Crystal record: Ni2Cu2Ge (P-3m1)

This crystal was modelled from Ni2Zn2Ge (P-3m1) by replacing Zn by Cu.

How was it computed?
Structure relaxed by r2SCAN in our DFT code. Relaxed separately: PBEsol (our DFT code).

Computing times, on virtual CPUs of a shared Intel Xeon server
Method | k-points | One run
r2SCAN (our DFT code) | 12×12×8 | 88 s on 1 CPU
PBEsol (our DFT code) | 12×12×8 | 53 s on 1 CPU
MS2 (VASP) | 12×12×8 | not given
HSE06 (our DFT code) | 10×10×7 | 68 s on 6 CPUs
One run is the wall time to compute the 5-atom cell from scratch, at fixed geometry with those k-points, plus any analysis of its bands, orbitals and charges, which differs between methods.

The properties listed below are for a state with no moment on Ni. The plasma energy is the unscreened one, from the bands' slopes on the Fermi surface, which was sampled on a fine grid of its own, and not on the k-mesh. It is not the plasmon's energy, which is shifted by transitions between bands. Among metals that have been measured, Drude fits to optical data mostly come within 10% of such values for simple and noble metals. They are up to about 40% lower for transition metals and their compounds, and lower still for strongly correlated ones. The mean over directions is a root mean square. The product ρλ of resistivity and mean free path follows from the Fermi surface alone, which was sampled on a fine grid of its own, and not on the k-mesh. It assumes one mean free path λ for all electrons, and gives neither ρ nor λ by itself. The smaller it is, the less resistivity a thin film's or wire's surfaces add. As a guide to real films it is rough: among metals that have been measured, fits to resistivity against thickness match it for some, and are larger for most, at times tenfold. The mean over directions is a harmonic one.

Where are the atoms?
The crystal is trigonal (P-3m1). Its primitive cell in extended XYZ format, in Å:
5
Lattice="3.8948 0 0 -1.9474 3.373 0 0 0 4.8609" pbc="T T T"
Ni 0 2.249 0.651
Ni 1.947 1.124 4.209
Cu 0 2.249 3.054
Cu 1.947 1.124 1.807
Ge 0 0 0

What is known of its stability?
At 0 K, PBEsol finds no imaginary vibration at the zone centre, though the machine-learned potential SevenNet-0 finds it unstable, with imaginary vibration in a supercell of 40 atoms (down to 44i cm⁻¹). In r2SCAN it is unstable against its elements.

What does the calculation predict?
Property | Method and value
Formation energy (eV/atom) | r2SCAN gives 0.040, PBEsol gives −0.006
Volume per atom (Å³) | r2SCAN gives 12.77, PBEsol gives 12.65
Drude plasma energy (mean over directions), in eV | r2SCAN gives 6.17, PBEsol gives 6.05
Resistivity times mean free path, ρλ (mean over directions), in 10⁻¹⁶ Ω m² | r2SCAN gives 7.90, PBEsol gives 7.93

It has no band gap in r2SCAN. It has none in HSE06 either.